Relaxed structures: Ga3AlSb4

A uniaxial stress strained Ga3AlSb4 along [001]. Positive strain is tensile. The atoms and the rest of the lattice relaxed, so that the only stress is the imposed one.

Ga3AlSb4 (Amm2), relaxed in SOGGA (VASP):
{"group": "Amm2", "cell": {"a": 4.321, "b": 8.636, "c": 12.186}, "sites": [["Al", "2a", 0, 0, 0.4998], ["Ga", "2a", 0, 0, 0.0001], ["Ga", "4e", 0.5, 0.25, 0.75], ["Sb", "2b", 0.5, 0, 0.3739], ["Sb", "2b", 0.5, 0, 0.8751], ["Sb", "4d", 0, 0.249, 0.1256]]}

Ga3AlSb4 (Amm2), relaxed in HSEsol (our DFT code):
{"group": "Amm2", "cell": {"a": 4.307, "b": 8.614, "c": 12.174}, "sites": [["Al", "2a", 0, 0, 0.4998], ["Ga", "2a", 0, 0, 0.0002], ["Ga", "4e", 0.5, 0.2499, 0.25], ["Sb", "2b", 0.5, 0, 0.3741], ["Sb", "2b", 0.5, 0, 0.8751], ["Sb", "4d", 0, 0.2492, 0.1254]]}

Ga3AlSb4 (Amm2), -1.2% uniaxial strain along [001], relaxed in HSE06 (our DFT code):
{"group": "Amm2", "cell": {"a": 4.367, "b": 8.728, "c": 12.134}, "sites": [["Al", "2a", 0, 0, 0.4998], ["Ga", "2a", 0, 0, 0.0001], ["Ga", "4e", 0.5, 0.2498, 0.25], ["Sb", "2b", 0.5, 0, 0.3747], ["Sb", "2b", 0.5, 0, 0.875], ["Sb", "4d", 0, 0.2496, 0.1252]]}

Ga3AlSb4 (Amm2), -1.2% uniaxial strain along [001], relaxed in PBEsol (our DFT code):
{"group": "Amm2", "cell": {"a": 4.351, "b": 8.697, "c": 12.077}, "sites": [["Al", "2a", 0, 0, 0.4999], ["Ga", "2a", 0, 0, 0], ["Ga", "4e", 0.5, 0.2498, 0.25], ["Sb", "2b", 0.5, 0, 0.3744], ["Sb", "2b", 0.5, 0, 0.875], ["Sb", "4d", 0, 0.2492, 0.1253]]}

Ga3AlSb4 (Amm2), -1.2% uniaxial strain along [001], relaxed in r2SCAN (our DFT code):
{"group": "Amm2", "cell": {"a": 4.365, "b": 8.724, "c": 12.127}, "sites": [["Al", "2a", 0, 0, 0.4998], ["Ga", "2a", 0, 0, 0.0001], ["Ga", "4e", 0.5, 0.2497, 0.25], ["Sb", "2b", 0.5, 0, 0.3745], ["Sb", "2b", 0.5, 0, 0.875], ["Sb", "4d", 0, 0.2494, 0.1253]]}

Ga3AlSb4 (Amm2), -1.2% uniaxial strain along [001], relaxed in SOGGA (VASP):
{"group": "Amm2", "cell": {"a": 4.338, "b": 8.671, "c": 12.041}, "sites": [["Al", "2a", 0, 0, 0.4999], ["Ga", "2a", 0, 0, 0], ["Ga", "4e", 0.5, 0.25, 0.25], ["Sb", "2b", 0.5, 0, 0.3741], ["Sb", "2b", 0.5, 0, 0.875], ["Sb", "4d", 0, 0.2489, 0.1255]]}

Ga3AlSb4 (Amm2), -1.2% uniaxial strain along [001], relaxed in HSEsol (our DFT code):
{"group": "Amm2", "cell": {"a": 4.323, "b": 8.647, "c": 12.028}, "sites": [["Al", "2a", 0, 0, 0.4999], ["Ga", "2a", 0, 0, 0.0001], ["Ga", "4e", 0.5, 0.2499, 0.25], ["Sb", "2b", 0.5, 0, 0.3742], ["Sb", "2b", 0.5, 0, 0.875], ["Sb", "4d", 0, 0.2491, 0.1254]]}

Ga3AlSb4 (Amm2), -1.2% uniaxial strain along [001], relaxed in LDA (CP2K):
{"group": "Amm2", "cell": {"a": 4.313, "b": 8.618, "c": 11.97}, "sites": [["Al", "2a", 0, 0, 0.4999], ["Ga", "2a", 0, 0, 0], ["Ga", "4e", 0.5, 0.2498, 0.25], ["Sb", "2b", 0.5, 0, 0.3747], ["Sb", "2b", 0.5, 0, 0.875], ["Sb", "4d", 0, 0.2494, 0.1252]]}

Ga3AlSb4 (Amm2), +1.2% uniaxial strain along [001], relaxed in HSE06 (our DFT code):
{"group": "Amm2", "cell": {"a": 4.335, "b": 8.664, "c": 12.428}, "sites": [["Al", "2a", 0, 0, 0.4997], ["Ga", "2a", 0, 0, 0.0002], ["Ga", "4e", 0.5, 0.2499, 0.25], ["Sb", "2b", 0.5, 0, 0.3746], ["Sb", "2b", 0.5, 0, 0.8751], ["Sb", "4d", 0, 0.2497, 0.1252]]}

Ga3AlSb4 (Amm2), +1.2% uniaxial strain along [001], relaxed in PBEsol (our DFT code):
{"group": "Amm2", "cell": {"a": 4.319, "b": 8.63, "c": 12.371}, "sites": [["Al", "2a", 0, 0, 0.4997], ["Ga", "2a", 0, 0, 0.0002], ["Ga", "4e", 0.5, 0.25, 0.25], ["Sb", "2b", 0.5, 0, 0.3742], ["Sb", "2b", 0.5, 0, 0.8751], ["Sb", "4d", 0, 0.2494, 0.1254]]}

Ga3AlSb4 (Amm2), +1.2% uniaxial strain along [001], relaxed in r2SCAN (our DFT code):
{"group": "Amm2", "cell": {"a": 4.333, "b": 8.66, "c": 12.421}, "sites": [["Al", "2a", 0, 0, 0.4997], ["Ga", "2a", 0, 0, 0.0002], ["Ga", "4e", 0.5, 0.2498, 0.25], ["Sb", "2b", 0.5, 0, 0.3743], ["Sb", "2b", 0.5, 0, 0.8751], ["Sb", "4d", 0, 0.2495, 0.1253]]}

Ga3AlSb4 (Amm2), +1.2% uniaxial strain along [001], relaxed in SOGGA (VASP):
{"group": "Amm2", "cell": {"a": 4.305, "b": 8.603, "c": 12.333}, "sites": [["Al", "2a", 0, 0, 0.4997], ["Ga", "2a", 0, 0, 0.0002], ["Ga", "4e", 0.5, 0.2499, 0.75], ["Sb", "2b", 0.5, 0, 0.3738], ["Sb", "2b", 0.5, 0, 0.8751], ["Sb", "4d", 0, 0.2491, 0.1256]]}

Ga3AlSb4 (Amm2), +1.2% uniaxial strain along [001], relaxed in HSEsol (our DFT code):
{"group": "Amm2", "cell": {"a": 4.291, "b": 8.583, "c": 12.32}, "sites": [["Al", "2a", 0, 0, 0.4997], ["Ga", "2a", 0, 0, 0.0002], ["Ga", "4e", 0.5, 0.25, 0.25], ["Sb", "2b", 0.5, 0, 0.374], ["Sb", "2b", 0.5, 0, 0.8751], ["Sb", "4d", 0, 0.2493, 0.1255]]}

Ga3AlSb4 (Amm2), +1.2% uniaxial strain along [001], relaxed in LDA (CP2K):
{"group": "Amm2", "cell": {"a": 4.281, "b": 8.553, "c": 12.261}, "sites": [["Al", "2a", 0, 0, 0.4997], ["Ga", "2a", 0, 0, 0.0002], ["Ga", "4e", 0.5, 0.2499, 0.25], ["Sb", "2b", 0.5, 0, 0.3744], ["Sb", "2b", 0.5, 0, 0.8751], ["Sb", "4d", 0, 0.2496, 0.1253]]}

Ga3AlSb4 (Amm2), +2.4% uniaxial strain along [001], relaxed in HSE06 (our DFT code):
{"group": "Amm2", "cell": {"a": 4.321, "b": 8.635, "c": 12.576}, "sites": [["Al", "2a", 0, 0, 0.4997], ["Ga", "2a", 0, 0, 0.0002], ["Ga", "4e", 0.5, 0.2499, 0.25], ["Sb", "2b", 0.5, 0, 0.3745], ["Sb", "2b", 0.5, 0, 0.8751], ["Sb", "4d", 0, 0.2498, 0.1253]]}

Ga3AlSb4 (Amm2), +2.4% uniaxial strain along [001], relaxed in PBEsol (our DFT code):
{"group": "Amm2", "cell": {"a": 4.303, "b": 8.598, "c": 12.517}, "sites": [["Al", "2a", 0, 0, 0.4996], ["Ga", "2a", 0, 0, 0.0003], ["Ga", "4e", 0.5, 0.25, 0.75], ["Sb", "2b", 0.5, 0, 0.3741], ["Sb", "2b", 0.5, 0, 0.8751], ["Sb", "4d", 0, 0.2495, 0.1255]]}

Ga3AlSb4 (Amm2), +2.4% uniaxial strain along [001], relaxed in r2SCAN (our DFT code):
{"group": "Amm2", "cell": {"a": 4.319, "b": 8.631, "c": 12.568}, "sites": [["Al", "2a", 0, 0, 0.4996], ["Ga", "2a", 0, 0, 0.0003], ["Ga", "4e", 0.5, 0.2499, 0.25], ["Sb", "2b", 0.5, 0, 0.3743], ["Sb", "2b", 0.5, 0, 0.8751], ["Sb", "4d", 0, 0.2496, 0.1254]]}

Ga3AlSb4 (Amm2), +2.4% uniaxial strain along [001], relaxed in SOGGA (VASP):
{"group": "Amm2", "cell": {"a": 4.289, "b": 8.571, "c": 12.479}, "sites": [["Al", "2a", 0, 0, 0.4997], ["Ga", "2a", 0, 0, 0.0003], ["Ga", "4e", 0.5, 0.2498, 0.75], ["Sb", "2b", 0.5, 0, 0.3737], ["Sb", "2b", 0.5, 0, 0.8752], ["Sb", "4d", 0, 0.2492, 0.1256]]}

Ga3AlSb4 (Amm2), +2.4% uniaxial strain along [001], relaxed in HSEsol (our DFT code):
{"group": "Amm2", "cell": {"a": 4.276, "b": 8.552, "c": 12.466}, "sites": [["Al", "2a", 0, 0, 0.4997], ["Ga", "2a", 0, 0, 0.0003], ["Ga", "4e", 0.5, 0.25, 0.75], ["Sb", "2b", 0.5, 0, 0.3739], ["Sb", "2b", 0.5, 0, 0.8752], ["Sb", "4d", 0, 0.2494, 0.1255]]}

Ga3AlSb4 (Amm2), +2.4% uniaxial strain along [001], relaxed in LDA (CP2K):
{"group": "Amm2", "cell": {"a": 4.266, "b": 8.523, "c": 12.406}, "sites": [["Al", "2a", 0, 0, 0.4996], ["Ga", "2a", 0, 0, 0.0002], ["Ga", "4e", 0.5, 0.25, 0.25], ["Sb", "2b", 0.5, 0, 0.3743], ["Sb", "2b", 0.5, 0, 0.8751], ["Sb", "4d", 0, 0.2497, 0.1254]]}

Ga3AlSb4 (Amm2), +2.4% uniaxial strain along [001], other dimensions held, relaxed in HSE06 (our DFT code):
{"group": "Amm2", "cell": {"a": 4.351, "b": 8.695, "c": 12.576}, "sites": [["Al", "2a", 0, 0, 0.4997], ["Ga", "2a", 0, 0, 0.0002], ["Ga", "4e", 0.5, 0.2499, 0.25], ["Sb", "2b", 0.5, 0, 0.3746], ["Sb", "2b", 0.5, 0, 0.8751], ["Sb", "4d", 0, 0.2498, 0.1252]]}

Ga3AlSb4 (Amm2), +2.4% uniaxial strain along [001], other dimensions held, relaxed in PBEsol (our DFT code):
{"group": "Amm2", "cell": {"a": 4.335, "b": 8.662, "c": 12.517}, "sites": [["Al", "2a", 0, 0, 0.4997], ["Ga", "2a", 0, 0, 0.0002], ["Ga", "4e", 0.5, 0.25, 0.75], ["Sb", "2b", 0.5, 0, 0.3742], ["Sb", "2b", 0.5, 0, 0.8751], ["Sb", "4d", 0, 0.2494, 0.1254]]}

Ga3AlSb4 (Amm2), +2.4% uniaxial strain along [001], other dimensions held, relaxed in r2SCAN (our DFT code):
{"group": "Amm2", "cell": {"a": 4.349, "b": 8.692, "c": 12.568}, "sites": [["Al", "2a", 0, 0, 0.4997], ["Ga", "2a", 0, 0, 0.0003], ["Ga", "4e", 0.5, 0.2498, 0.25], ["Sb", "2b", 0.5, 0, 0.3743], ["Sb", "2b", 0.5, 0, 0.8751], ["Sb", "4d", 0, 0.2496, 0.1253]]}

Ga3AlSb4 (Amm2), +2.4% uniaxial strain along [001], other dimensions held, relaxed in SOGGA (VASP):
{"group": "Amm2", "cell": {"a": 4.322, "b": 8.636, "c": 12.479}, "sites": [["Al", "2a", 0, 0, 0.4997], ["Ga", "2a", 0, 0, 0.0002], ["Ga", "4e", 0.5, 0.2499, 0.75], ["Sb", "2b", 0.5, 0, 0.3738], ["Sb", "2b", 0.5, 0, 0.8751], ["Sb", "4d", 0, 0.2492, 0.1256]]}

Ga3AlSb4 (Amm2), +2.4% uniaxial strain along [001], other dimensions held, relaxed in HSEsol (our DFT code):
{"group": "Amm2", "cell": {"a": 4.307, "b": 8.614, "c": 12.466}, "sites": [["Al", "2a", 0, 0, 0.4997], ["Ga", "2a", 0, 0, 0.0003], ["Ga", "4e", 0.5, 0.25, 0.25], ["Sb", "2b", 0.5, 0, 0.374], ["Sb", "2b", 0.5, 0, 0.8751], ["Sb", "4d", 0, 0.2494, 0.1255]]}

Ga3AlSb4 (Amm2), +2.4% uniaxial strain along [001], other dimensions held, relaxed in LDA (CP2K):
{"group": "Amm2", "cell": {"a": 4.296, "b": 8.585, "c": 12.406}, "sites": [["Al", "2a", 0, 0, 0.4997], ["Ga", "2a", 0, 0, 0.0002], ["Ga", "4e", 0.5, 0.2499, 0.25], ["Sb", "2b", 0.5, 0, 0.3744], ["Sb", "2b", 0.5, 0, 0.8751], ["Sb", "4d", 0, 0.2496, 0.1253]]}
